Relaxed structures: InGa2AlO6

One point defect at a time was put into InGa2AlO6: O vacancy (site 1 of 6); Ga vacancy (4-fold site). The perfect cell has 30 atoms. Its lattice was held, and the atoms relaxed.

A neutral O vacancy (site 1 of 6) in InGa2AlO6 (Cm), 30-atom cell, relaxed in PBEsol (VASP):
29
Lattice="-1.3641 3.1097 5.7444 -4.9011 1.5549 -5.797 -6.2652 -4.6646 -0.0526" pbc="T T T"
O -5.364 0.002 -4.322
Ga -9.67 -1.553 -4.05
O -7.621 -1.582 -3.444
O -9.836 -0.018 -2.669
O -3.543 1.557 -2.602
In -7.773 -3.112 -1.87
In -7.777 0.023 -1.948
O -5.711 3.113 -1.473
O -5.72 -0.003 -1.428
Ga -4.768 -1.55 -1.184
Ga -11.039 -0.007 -1.235
Ga -4.785 1.557 -1.197
O -8.128 -1.517 -0.53
O -1.891 -0.02 -0.486
O -8.164 1.535 -0.515
O -4.475 -1.542 0.629
O -10.704 0.004 0.569
O -4.468 1.536 0.621
Al -7.61 -1.569 1.143
Al -7.618 1.578 1.142
Al -1.36 -0.004 1.2
O -6.729 -3.114 1.388
Ga -5.193 0.002 1.655
Ga -4.761 3.103 1.738
O -8.986 -1.53 2.292
O -2.653 0.006 2.404
O -4.932 1.569 3.128
In -2.879 1.535 3.871
O -7.043 0 4.183

A neutral Ga vacancy (4-fold site) in InGa2AlO6 (Cm), 30-atom cell, spin-polarized, relaxed in PBEsol (VASP):
29
Lattice="-1.3641 3.1097 5.7444 -4.9011 1.5549 -5.797 -6.2652 -4.6646 -0.0526" pbc="T T T"
O -5.402 -0.05 -4.261
Ga -9.635 -1.59 -4.062
O -7.667 -1.569 -3.44
O -3.548 1.53 -2.769
O -9.778 0.027 -2.667
In -7.724 0.012 -1.884
In -7.919 -3.12 -1.837
O -5.69 3.134 -1.804
O -5.643 0.132 -1.455
Ga -11.095 0.023 -1.346
Ga -4.827 -1.502 -1.199
O -8.109 -1.529 -0.503
O -8.181 1.547 -0.512
O -1.772 -0.028 -0.414
O -10.804 -0.024 0.458
O -4.486 -1.587 0.608
O -4.404 1.524 0.661
Al -7.65 -1.535 1.184
Al -7.639 1.524 1.157
Al -1.331 -0.025 1.282
O -6.741 -0.007 1.428
O -6.775 -3.09 1.547
Ga -4.791 3.11 1.734
Ga -4.771 -0.03 1.751
O -9.061 -1.56 2.286
O -2.769 -0.005 2.345
O -4.922 1.548 3.182
In -2.897 1.54 3.92
O -7.147 0.044 4.226
